Tetragonal CuFe2Co2Ni7 from first principles

CuFe2Co2Ni7 was modelled from MnFe2Co2Ni7 (P-4m2; itself made from Ni3Fe by substitution) by replacing Mn by Cu.

Method
PBEsol: plane-wave DFT (GPAW), gave the structure
MACE-MPA-0: machine-learned potential, relaxed for itself
MS2: meta-GGA DFT (VASP), at the PBEsol geometry

Computing times, on virtual CPUs of a shared server
Method | k-points | One run
PBEsol (GPAW) | 9×9×3 | 5.8 min on 8 CPUs
MS2 (VASP) | 9×9×3 | not given
MACE-MPA-0 | n/a | under 1 s on 1 CPU
One run is the wall time to compute the 12-atom cell from scratch, at fixed geometry with those k-points, plus any analysis of its bands, orbitals and charges, which differs between methods.

The density of states is a broadened average over interpolated bands, and can be 20% or more from the value at the Fermi level itself. The spins were started parallel, and another order may lie lower.

Structure
data_CuFe2Co2Ni7
_symmetry_space_group_name_H-M 'P-4m2'
_symmetry_Int_Tables_number 115
_cell_length_a 3.501
_cell_length_b 3.501
_cell_length_c 10.42
_cell_angle_alpha 90
_cell_angle_beta 90
_cell_angle_gamma 90
loop_
_atom_site_label
_atom_site_fract_x
_atom_site_fract_y
_atom_site_fract_z
Cu1 0 0 0.5
Fe1 0 0 0.1695
Co1 0 0.5 0.3308
Ni1 0.5 0 0.0007
Ni2 0.5 0.5 0.1657
Ni3 0.5 0 0.3299
Ni4 0.5 0.5 0.5

Stability
At 0 K, MACE-MPA-0 finds no imaginary vibration in a supercell of 48 atoms.

Properties
Property | PBEsol | MACE-MPA-0 | MS2
Formation energy (eV/atom) | −0.019 | −0.028 | n/a
Spin moment per atom (μB) | 1.03 | n/a | 1.20
Volume per atom (Å³) | 10.64 | 11.19 | n/a
Bulk modulus (GPa) | n/a | 194 | n/a
Density of states within 0.4 eV of E_F (states/eV per atom) | 0.99 | n/a | 0.58

It has no band gap in PBEsol, and the states at the Fermi level are mainly Ni d and Co d. Local-orbital PBE in the program CP2K has no result, as it didn't converge within the allowed steps.